Fe6Al2GaB6 (C2/m)

Fe6Al2GaB6 was built from Fe2AlB2 (Cmmm) by replacing 33.3% of the Al by Ga in an ordered pattern.

Method
r2SCAN: meta-GGA DFT (VASP), gave the structure
PBEsol: plane-wave DFT (VASP), relaxed for itself
MACE-MPA-0: machine-learned potential, relaxed for itself

Computing times, on virtual CPUs of a shared Intel Xeon server
Method | k-points | One run
r2SCAN (VASP) | 8×6×6 | not given
r2SCAN (GPAW) | 8×6×6 | 8.4 min on 8 CPUs
PBEsol (VASP) | 8×6×6 | not given
rMS-RPBEl (VASP) | 8×6×6 | not given
MACE-MPA-0 | n/a | under 1 s on 1 CPU
PBEsol+DMFT (w2dynamics) | 8×6×6 | not given
One run is the wall time to compute the 15-atom cell from scratch, at fixed geometry with those k-points, plus any analysis of its bands, orbitals and charges, which differs between methods. DMFT's k-points and times are for primitive cells, which can have fewer atoms, and one run covers its bands and all the iterations of its loop.

r2SCAN tends to overstate a metal's moments. The density of states is a broadened average over interpolated bands, and can be 20% or more from the value at the Fermi level itself. Bulk Fe6Al2GaB6 was computed with parallel spins. At its relaxed geometry under PBEsol, one antiparallel start ends about 70 meV per magnetic atom higher, and no other order was tried. That test may not hold for r2SCAN, which finds much larger moments.

Structure
Monoclinic, C2/m (No. 12), with a = 6.430 Å, b = 10.922 Å, c = 4.078 Å, β = 107.9°
B 8j (0.167, 0.2943, 0.334), 4g (0, 0.2071, 0)
Ga 2a (0, 0, 0)
Al 4i (0.664, 0, 0.333)
Fe 4h (0, 0.1474, 1/2), 8j (0.334, 0.1471, 0.167)

Properties
Property | Method and value
Formation energy (eV/atom) | r2SCAN gives −0.264, PBEsol gives −0.412, MACE-MPA-0 gives −0.368
Spin moment per atom (μB) | r2SCAN gives 0.60, PBEsol gives 0.48
Volume per atom (Å³) | r2SCAN gives 9.09, PBEsol gives 8.92, MACE-MPA-0 gives 8.76
Bulk modulus (GPa) | MACE-MPA-0 gives 207
Density of states within 0.4 eV of E_F (states/eV per atom) | r2SCAN gives 0.21, PBEsol gives 0.50

It has no band gap in r2SCAN, and the states at the Fermi level are mainly Fe d. Dynamical mean-field theory (PBEsol+DMFT in w2dynamics; U = 6.6 eV and J = 0.82 eV on Fe d) describes the paramagnet at 600 K. Such results depend on U and J. The paramagnet is a metal whose quasiparticles are damped, so its mass enhancement is rough. It has a mass enhancement of 2.2 and unscreened d moments of up to 0.8 μB.

Stability
At 0 K, MACE-MPA-0 finds no imaginary vibration in a supercell of 30 atoms.